Relaxed structures: Sr4Cr3O10

Biaxial strain was applied to Sr4Cr3O10 in the (001) plane. Positive strain is tensile. The atoms and the rest of the lattice relaxed, so that the only stress is the imposed one.

Sr4Cr3O10 (I4/mmm), spin-polarized, not the ground state, relaxed in PBEsol (VASP):
{"group": "I4/mmm", "cell": {"a": 3.774, "c": 27.851}, "sites": [["Cr", "2a", 0, 0, 0], ["Cr", "4e", 0, 0, 0.1395], ["O", "4c", 0, 0.5, 0], ["O", "4e", 0, 0, 0.0686], ["O", "4e", 0, 0, 0.2084], ["O", "8g", 0, 0.5, 0.1383], ["Sr", "4e", 0, 0, 0.2977], ["Sr", "4e", 0, 0, 0.4314]]}

Sr4Cr3O10 (I4/mmm), -1.6% biaxial strain in the (001) plane, spin-polarized, not the ground state, relaxed in r2SCAN (VASP):
{"group": "I4/mmm", "cell": {"a": 3.776, "c": 28.306}, "sites": [["Cr", "2a", 0, 0, 0], ["Cr", "4e", 0, 0, 0.1395], ["O", "4c", 0, 0.5, 0], ["O", "4e", 0, 0, 0.0687], ["O", "4e", 0, 0, 0.2085], ["O", "8g", 0, 0.5, 0.1385], ["Sr", "4e", 0, 0, 0.297], ["Sr", "4e", 0, 0, 0.4312]]}

Sr4Cr3O10 (I4/mmm), -1.6% biaxial strain in the (001) plane, spin-polarized, not the ground state, relaxed in PBEsol (VASP):
{"group": "I4/mmm", "cell": {"a": 3.713, "c": 28.245}, "sites": [["Cr", "2a", 0, 0, 0], ["Cr", "4e", 0, 0, 0.1398], ["O", "4c", 0, 0.5, 0], ["O", "4e", 0, 0, 0.0688], ["O", "4e", 0, 0, 0.2085], ["O", "8g", 0, 0.5, 0.1385], ["Sr", "4e", 0, 0, 0.297], ["Sr", "4e", 0, 0, 0.4311]]}

Sr4Cr3O10 (I4/mmm), -0.8% biaxial strain in the (001) plane, spin-polarized, not the ground state, relaxed in r2SCAN (VASP):
{"group": "I4/mmm", "cell": {"a": 3.806, "c": 27.979}, "sites": [["Cr", "2a", 0, 0, 0], ["Cr", "4e", 0, 0, 0.1393], ["O", "4c", 0, 0.5, 0], ["O", "4e", 0, 0, 0.0681], ["O", "4e", 0, 0, 0.2083], ["O", "8g", 0, 0.5, 0.1379], ["Sr", "4e", 0, 0, 0.2978], ["Sr", "4e", 0, 0, 0.4317]]}

Sr4Cr3O10 (I4/mmm), -0.8% biaxial strain in the (001) plane, spin-polarized, not the ground state, relaxed in PBEsol (VASP):
{"group": "I4/mmm", "cell": {"a": 3.743, "c": 28.06}, "sites": [["Cr", "2a", 0, 0, 0], ["Cr", "4e", 0, 0, 0.1396], ["O", "4c", 0, 0.5, 0], ["O", "4e", 0, 0, 0.0688], ["O", "4e", 0, 0, 0.2085], ["O", "8g", 0, 0.5, 0.1385], ["Sr", "4e", 0, 0, 0.2973], ["Sr", "4e", 0, 0, 0.4313]]}

Sr4Cr3O10 (I4/mmm), +0.8% biaxial strain in the (001) plane, spin-polarized, not the ground state, relaxed in r2SCAN (VASP):
{"group": "I4/mmm", "cell": {"a": 3.868, "c": 27.38}, "sites": [["Cr", "2a", 0, 0, 0], ["Cr", "4e", 0, 0, 0.1387], ["O", "4c", 0, 0.5, 0], ["O", "4e", 0, 0, 0.0674], ["O", "4e", 0, 0, 0.2079], ["O", "8g", 0, 0.5, 0.137], ["Sr", "4e", 0, 0, 0.2993], ["Sr", "4e", 0, 0, 0.4322]]}

Sr4Cr3O10 (I4/mmm), +0.8% biaxial strain in the (001) plane, spin-polarized, not the ground state, relaxed in PBEsol (VASP):
{"group": "I4/mmm", "cell": {"a": 3.804, "c": 27.605}, "sites": [["Cr", "2a", 0, 0, 0], ["Cr", "4e", 0, 0, 0.1392], ["O", "4c", 0, 0.5, 0], ["O", "4e", 0, 0, 0.0684], ["O", "4e", 0, 0, 0.2083], ["O", "8g", 0, 0.5, 0.138], ["Sr", "4e", 0, 0, 0.2982], ["Sr", "4e", 0, 0, 0.4317]]}

Sr4Cr3O10 (I4/mmm), +1.6% biaxial strain in the (001) plane, spin-polarized, not the ground state, relaxed in r2SCAN (VASP):
{"group": "I4/mmm", "cell": {"a": 3.899, "c": 27.196}, "sites": [["Cr", "2a", 0, 0, 0], ["Cr", "4e", 0, 0, 0.1386], ["O", "4c", 0, 0.5, 0], ["O", "4e", 0, 0, 0.0674], ["O", "4e", 0, 0, 0.2078], ["O", "8g", 0, 0.5, 0.1369], ["Sr", "4e", 0, 0, 0.2998], ["Sr", "4e", 0, 0, 0.4323]]}

Sr4Cr3O10 (I4/mmm), +1.6% biaxial strain in the (001) plane, spin-polarized, not the ground state, relaxed in PBEsol (VASP):
{"group": "I4/mmm", "cell": {"a": 3.834, "c": 27.332}, "sites": [["Cr", "2a", 0, 0, 0], ["Cr", "4e", 0, 0, 0.1389], ["O", "4c", 0, 0.5, 0], ["O", "4e", 0, 0, 0.0681], ["O", "4e", 0, 0, 0.2081], ["O", "8g", 0, 0.5, 0.1376], ["Sr", "4e", 0, 0, 0.2988], ["Sr", "4e", 0, 0, 0.432]]}

Sr4Cr3O10 (I4/mmm), +1.6% biaxial strain in the (001) plane, other dimensions held, spin-polarized, not the ground state, relaxed in r2SCAN (VASP):
{"group": "I4/mmm", "cell": {"a": 3.899, "c": 27.634}, "sites": [["Cr", "2a", 0, 0, 0], ["Cr", "4e", 0, 0, 0.1383], ["O", "4c", 0, 0.5, 0], ["O", "4e", 0, 0, 0.067], ["O", "4e", 0, 0, 0.2071], ["O", "8g", 0, 0.5, 0.1367], ["Sr", "4e", 0, 0, 0.2999], ["Sr", "4e", 0, 0, 0.4325]]}

Sr4Cr3O10 (I4/mmm), +1.6% biaxial strain in the (001) plane, other dimensions held, spin-polarized, not the ground state, relaxed in PBEsol (VASP):
{"group": "I4/mmm", "cell": {"a": 3.834, "c": 27.852}, "sites": [["Cr", "2a", 0, 0, 0], ["Cr", "4e", 0, 0, 0.1389], ["O", "4c", 0, 0.5, 0], ["O", "4e", 0, 0, 0.0681], ["O", "4e", 0, 0, 0.2076], ["O", "8g", 0, 0.5, 0.1377], ["Sr", "4e", 0, 0, 0.2987], ["Sr", "4e", 0, 0, 0.4319]]}
